Relaxed structures: In3Ga5Se6S2

In In3Ga5Se6S2, one Ga atom in 10 (site 4 of 5) was replaced by Al, Si or Zn. All runs used one cell of 32 atoms, in which the atoms and the lattice relaxed.

In3Ga5Se6S2 (Pm), relaxed in r2SCAN+D3(BJ):
{"group": "Pm", "cell": {"a": 6.626, "b": 3.814, "c": 16.259, "beta": 90.26}, "sites": [["Ga", "1a", 0.6578, 0, 0.5757], ["Ga", "1a", 0.665, 0, 0.4243], ["Ga", "1a", 0.99, 0, 0.9244], ["Ga", "1a", 0.9918, 0, 0.0772], ["Ga", "1b", 0.1624, 0.5, 0.4143], ["In", "1b", 0.1763, 0.5, 0.5736], ["In", "1b", 0.5071, 0.5, 0.9181], ["In", "1b", 0.5098, 0.5, 0.0856], ["S", "1a", 0.3518, 0, 0.6456], ["S", "1b", 0.8268, 0.5, 0.3639], ["Se", "1a", 0.3342, 0, 0.3467], ["Se", "1a", 0.6855, 0, 0.8381], ["Se", "1a", 0.6915, 0, 0.1652], ["Se", "1b", 0.1472, 0.5, 0.8525], ["Se", "1b", 0.1493, 0.5, 0.1494], ["Se", "1b", 0.8203, 0.5, 0.6455]]}

In3Ga5Se6S2 (Pm), relaxed in rVV10:
{"group": "Pm", "cell": {"a": 6.78, "b": 3.906, "c": 16.158, "beta": 90.21}, "sites": [["Ga", "1a", 0.6577, 0, 0.5777], ["Ga", "1a", 0.6653, 0, 0.4225], ["Ga", "1a", 0.9924, 0, 0.922], ["Ga", "1a", 0.994, 0, 0.0787], ["Ga", "1b", 0.1617, 0.5, 0.4125], ["In", "1b", 0.1753, 0.5, 0.5761], ["In", "1b", 0.5057, 0.5, 0.9162], ["In", "1b", 0.5085, 0.5, 0.0878], ["S", "1a", 0.3514, 0, 0.6488], ["S", "1b", 0.827, 0.5, 0.361], ["Se", "1a", 0.3337, 0, 0.3429], ["Se", "1a", 0.6854, 0, 0.8351], ["Se", "1a", 0.6919, 0, 0.1682], ["Se", "1b", 0.1482, 0.5, 0.8474], ["Se", "1b", 0.1491, 0.5, 0.1536], ["Se", "1b", 0.8194, 0.5, 0.6496]]}

In3Ga5Se6S2 (Pm), relaxed in r2SCAN+D3(BJ)-ATM:
{"group": "Pm", "cell": {"a": 6.633, "b": 3.818, "c": 16.347, "beta": 90.27}, "sites": [["Ga", "1a", 0.6578, 0, 0.5753], ["Ga", "1a", 0.6649, 0, 0.4246], ["Ga", "1a", 0.99, 0, 0.9248], ["Ga", "1a", 0.992, 0, 0.0769], ["Ga", "1b", 0.162, 0.5, 0.4147], ["In", "1b", 0.1759, 0.5, 0.5733], ["In", "1b", 0.5073, 0.5, 0.9184], ["In", "1b", 0.5101, 0.5, 0.0851], ["S", "1a", 0.3517, 0, 0.6447], ["S", "1b", 0.8265, 0.5, 0.3646], ["Se", "1a", 0.334, 0, 0.3476], ["Se", "1a", 0.6857, 0, 0.8389], ["Se", "1a", 0.6916, 0, 0.1643], ["Se", "1b", 0.1473, 0.5, 0.8534], ["Se", "1b", 0.1497, 0.5, 0.1485], ["Se", "1b", 0.8201, 0.5, 0.6448]]}

Al substituting for Ga (site 4 of 5) in In3Ga5Se6S2 (Pm), 1 in 10, relaxed in r2SCAN+D3(BJ):
32
Lattice="0 -7.6268 0 6.6264 -3.8134 0.0133 0.0332 3.8134 16.2712" pbc="T T T"
Ga 0.057 -3.813 1.256
Ga 0.055 0 1.252
In 3.253 -5.718 1.395
In 3.253 -1.909 1.395
Se 5.642 -9.535 2.44
Se 5.642 -5.719 2.44
Se 2.051 -7.627 2.685
Se 2.051 -3.813 2.691
Se 4.433 -7.627 5.65
Se 4.42 -3.813 5.658
S 1.154 -5.72 5.933
S 1.154 -1.907 5.933
Ga 5.55 -5.712 6.784
Ga 5.55 -1.914 6.784
Al 2.217 0 6.779
Ga 2.249 -3.813 6.938
Ga 2.302 0 9.286
In 5.488 -5.731 9.378
Ga 2.274 -3.813 9.403
In 5.488 -1.896 9.378
S 4.305 -7.627 10.522
Se 1.226 -5.736 10.508
S 4.319 -3.813 10.517
Se 1.226 -1.891 10.508
Se 2.11 -3.813 13.642
Se 2.109 0 13.643
Se 5.678 -5.719 13.884
Se 5.678 -1.907 13.884
In 3.296 -5.72 14.944
In 3.296 -1.906 14.944
Ga 0.096 -3.813 15.039
Ga 0.096 0 15.042

Al substituting for Ga (site 4 of 5) in In3Ga5Se6S2 (Pm), 1 in 10, relaxed in rVV10:
32
Lattice="0 -7.8047 0 6.7772 -3.9024 0.0117 0.0301 3.9024 16.17" pbc="T T T"
Ga 0.046 -3.902 1.272
Ga 0.042 0 1.268
In 3.337 -5.85 1.421
In 3.337 -1.955 1.421
Se 5.773 -9.757 2.495
Se 5.773 -5.852 2.495
Se 2.097 -7.805 2.715
Se 2.096 -3.902 2.726
Se 4.523 -7.805 5.562
Se 4.521 -3.902 5.555
S 1.18 -5.866 5.855
S 1.18 -1.939 5.855
Ga 5.674 -5.839 6.721
Ga 5.674 -1.965 6.721
Al 2.254 0 6.686
Ga 2.304 -3.902 6.873
Ga 2.352 0 9.225
In 5.616 -5.865 9.367
Ga 2.32 -3.902 9.386
In 5.616 -1.94 9.367
Se 1.259 -5.876 10.505
S 4.415 -3.902 10.508
Se 1.259 -1.929 10.505
S 4.395 0 10.5
Se 2.158 -3.902 13.507
Se 2.157 0 13.504
Se 5.8 -5.852 13.713
Se 5.8 -1.952 13.713
In 3.379 -5.855 14.819
In 3.379 -1.95 14.819
Ga 0.081 -3.902 14.906
Ga 0.083 0 14.91

Al substituting for Ga (site 4 of 5) in In3Ga5Se6S2 (Pm), 1 in 10, relaxed in r2SCAN+D3(BJ)-ATM:
32
Lattice="0 -7.6348 0 6.6331 -3.8174 0.0141 0.0351 3.8174 16.3585" pbc="T T T"
Ga 0.057 -3.817 1.258
Ga 0.056 0 1.255
In 3.255 -5.724 1.396
In 3.255 -1.911 1.396
Se 5.647 -9.545 2.441
Se 5.647 -5.725 2.441
Se 2.054 -7.635 2.687
Se 2.054 -3.817 2.692
Se 4.438 -7.635 5.694
Se 4.426 -3.817 5.702
S 1.156 -5.726 5.974
S 1.156 -1.909 5.974
Ga 5.558 -5.718 6.827
Ga 5.558 -1.917 6.827
Al 2.219 0 6.821
Ga 2.251 -3.817 6.981
Ga 2.304 0 9.331
In 5.496 -5.737 9.423
Ga 2.276 -3.817 9.448
In 5.496 -1.897 9.423
S 4.31 -7.635 10.564
Se 1.229 -5.742 10.553
S 4.324 -3.817 10.559
Se 1.229 -1.893 10.553
Se 2.114 -3.817 13.728
Se 2.113 0 13.729
Se 5.686 -5.725 13.974
Se 5.686 -1.909 13.974
In 3.3 -5.726 15.03
In 3.3 -1.908 15.03
Ga 0.099 -3.817 15.127
Ga 0.099 0 15.13

Si substituting for Ga (site 4 of 5) in In3Ga5Se6S2 (Pm), 1 in 10, spin-polarized, relaxed in r2SCAN+D3(BJ):
32
Lattice="0 -7.6897 0 6.6186 -3.8448 0.022 0.054 3.8448 16.1392" pbc="T T T"
Ga 0.025 -3.845 1.252
Ga 0.022 0 1.264
In 3.214 -5.765 1.406
In 3.214 -1.925 1.406
Se 5.608 -9.605 2.447
Se 5.608 -5.774 2.447
Se 2.022 -7.69 2.686
Se 2.015 -3.845 2.694
Se 4.442 -3.845 5.518
Se 4.348 -7.69 5.688
S 1.266 -5.871 5.955
S 1.266 -1.819 5.955
Ga 5.55 -5.69 6.702
Ga 5.55 -1.999 6.702
Ga 2.316 -3.845 6.838
Si 2.214 0 6.792
Ga 2.317 0 9.233
In 5.496 -5.722 9.29
Ga 2.385 -3.845 9.292
In 5.496 -1.968 9.29
S 4.343 -7.69 10.37
Se 1.272 -5.773 10.371
Se 1.272 -1.917 10.371
S 4.358 -3.845 10.534
Se 2.106 -3.845 13.53
Se 2.112 0 13.519
Se 5.674 -5.769 13.768
Se 5.674 -1.921 13.768
In 3.287 -5.769 14.819
In 3.287 -1.92 14.819
Ga 0.085 -3.845 14.919
Ga 0.092 0 14.907

Si substituting for Ga (site 4 of 5) in In3Ga5Se6S2 (Pm), 1 in 10, spin-polarized, relaxed in rVV10:
32
Lattice="0 -7.8797 0 6.7781 -3.9399 0.0214 0.0538 3.9399 16.0633" pbc="T T T"
Ga 0.013 -3.94 1.263
Ga 0.01 0 1.279
In 3.304 -5.906 1.428
In 3.304 -1.974 1.428
Se 5.747 -9.84 2.5
Se 5.747 -5.92 2.5
Se 2.072 -7.88 2.708
Se 2.061 -3.94 2.725
Se 4.538 -3.94 5.43
Se 4.434 -7.88 5.599
S 1.296 -6.062 5.877
S 1.296 -1.818 5.877
Ga 5.669 -5.823 6.654
Ga 5.669 -2.057 6.654
Si 2.268 0 6.729
Ga 2.34 -3.94 6.768
Ga 2.379 0 9.215
In 5.645 -5.875 9.305
Ga 2.437 -3.94 9.282
In 5.645 -2.005 9.305
S 4.44 -7.88 10.381
Se 1.318 -5.926 10.398
Se 1.318 -1.954 10.398
S 4.467 -3.94 10.531
Se 2.159 -3.94 13.421
Se 2.167 0 13.403
Se 5.809 -5.911 13.618
Se 5.809 -1.968 13.618
In 3.38 -5.914 14.714
In 3.38 -1.966 14.714
Ga 0.071 -3.94 14.81
Ga 0.082 0 14.794

Si substituting for Ga (site 4 of 5) in In3Ga5Se6S2 (Pm), 1 in 10, spin-polarized, relaxed in r2SCAN+D3(BJ)-ATM:
32
Lattice="0 -7.6979 0 6.6255 -3.8489 0.0225 0.0549 3.8489 16.2252" pbc="T T T"
Ga 0.024 -3.849 1.254
Ga 0.022 0 1.265
In 3.215 -5.772 1.407
In 3.215 -1.926 1.407
Se 5.612 -9.616 2.447
Se 5.612 -5.78 2.447
Se 2.023 -7.698 2.688
Se 2.017 -3.849 2.695
Se 4.45 -3.849 5.56
Se 4.353 -7.698 5.732
S 1.27 -5.877 5.997
S 1.27 -1.821 5.997
Ga 5.558 -5.696 6.744
Ga 5.558 -2.002 6.744
Si 2.217 0 6.834
Ga 2.321 -3.849 6.881
In 5.504 -5.728 9.334
Ga 2.389 -3.849 9.337
In 5.504 -1.97 9.334
Ga 2.321 0 9.278
S 4.35 -7.698 10.411
Se 1.276 -5.779 10.416
Se 1.276 -1.918 10.416
S 4.364 -3.849 10.576
Se 2.107 -3.849 13.613
Se 2.113 0 13.603
Se 5.68 -5.775 13.855
Se 5.68 -1.923 13.855
In 3.288 -5.775 14.904
In 3.288 -1.923 14.904
Ga 0.086 -3.849 15.005
Ga 0.092 0 14.993

Zn substituting for Ga (site 4 of 5) in In3Ga5Se6S2 (Pm), 1 in 10, relaxed in r2SCAN+D3(BJ):
32
Lattice="0 -7.6637 0 6.6543 -3.8319 0.0211 0.0518 3.8319 15.9454" pbc="T T T"
Ga 0.056 -3.832 1.267
Ga 0.055 0 1.261
In 3.271 -5.748 1.411
In 3.271 -1.916 1.411
Se 5.667 -9.581 2.443
Se 5.667 -5.746 2.443
Se 2.059 -7.664 2.679
Se 2.063 -3.832 2.682
Se 4.464 -7.664 5.537
Se 4.45 -3.832 5.587
S 1.159 -5.718 5.792
S 1.159 -1.946 5.792
Ga 5.622 -5.787 6.584
Ga 5.622 -1.877 6.584
Ga 2.192 -3.832 6.741
Zn 2.225 0 6.671
Ga 2.313 0 9.126
In 5.518 -5.766 9.183
Ga 2.283 -3.832 9.211
In 5.518 -1.898 9.183
Se 1.23 -5.756 10.326
S 4.344 -3.832 10.304
Se 1.23 -1.907 10.326
S 4.337 0 10.342
Se 2.145 -3.832 13.341
Se 2.145 0 13.348
Se 5.727 -5.747 13.578
Se 5.727 -1.917 13.578
In 3.338 -5.746 14.631
In 3.338 -1.917 14.631
Ga 0.115 -3.832 14.719
Ga 0.115 0 14.724

Zn substituting for Ga (site 4 of 5) in In3Ga5Se6S2 (Pm), 1 in 10, relaxed in rVV10:
32
Lattice="0 -7.8395 0 6.8023 -3.9197 0.0248 0.0618 3.9197 15.9182" pbc="T T T"
Ga 0.047 -3.92 1.287
Ga 0.044 0 1.279
In 3.352 -5.879 1.437
In 3.352 -1.96 1.437
Se 5.793 -9.801 2.502
Se 5.793 -5.878 2.502
Se 2.106 -7.839 2.716
Se 2.11 -3.92 2.72
Se 4.57 -7.839 5.479
Se 4.555 -3.92 5.525
S 1.185 -5.848 5.738
S 1.185 -1.992 5.738
Ga 5.751 -5.917 6.561
Ga 5.751 -1.922 6.561
Zn 2.272 0 6.619
Ga 2.241 -3.92 6.713
Ga 2.368 0 9.109
In 5.647 -5.899 9.214
Ga 2.332 -3.92 9.233
In 5.647 -1.94 9.214
S 4.441 -3.92 10.339
Se 1.262 -5.89 10.37
Se 1.262 -1.949 10.37
S 4.433 0 10.375
Se 2.209 -3.92 13.277
Se 2.21 0 13.283
Se 5.864 -5.878 13.487
Se 5.864 -1.961 13.487
In 3.436 -5.878 14.58
In 3.436 -1.962 14.58
Ga 0.118 -3.92 14.66
Ga 0.119 0 14.666

Zn substituting for Ga (site 4 of 5) in In3Ga5Se6S2 (Pm), 1 in 10, relaxed in r2SCAN+D3(BJ)-ATM:
32
Lattice="0 -7.6726 0 6.6616 -3.8363 0.0215 0.0526 3.8363 16.0181" pbc="T T T"
Ga 0.056 -3.836 1.269
Ga 0.056 0 1.263
In 3.274 -5.755 1.412
In 3.274 -1.918 1.412
Se 5.673 -9.592 2.444
Se 5.673 -5.753 2.444
Se 2.063 -7.673 2.681
Se 2.065 -3.836 2.683
Se 4.47 -7.673 5.574
Se 4.456 -3.836 5.623
S 1.161 -5.724 5.827
S 1.161 -1.948 5.827
Ga 5.629 -5.793 6.62
Ga 5.629 -1.879 6.62
Zn 2.227 0 6.705
Ga 2.194 -3.836 6.776
In 5.525 -5.772 9.221
Ga 2.285 -3.836 9.249
In 5.525 -1.9 9.221
Ga 2.314 0 9.163
S 4.348 -3.836 10.338
Se 1.232 -5.763 10.364
Se 1.232 -1.91 10.364
S 4.341 0 10.376
Se 2.148 -3.836 13.413
Se 2.148 0 13.419
Se 5.735 -5.754 13.653
Se 5.735 -1.919 13.653
In 3.342 -5.753 14.702
In 3.342 -1.92 14.702
Ga 0.117 -3.836 14.792
Ga 0.117 0 14.797
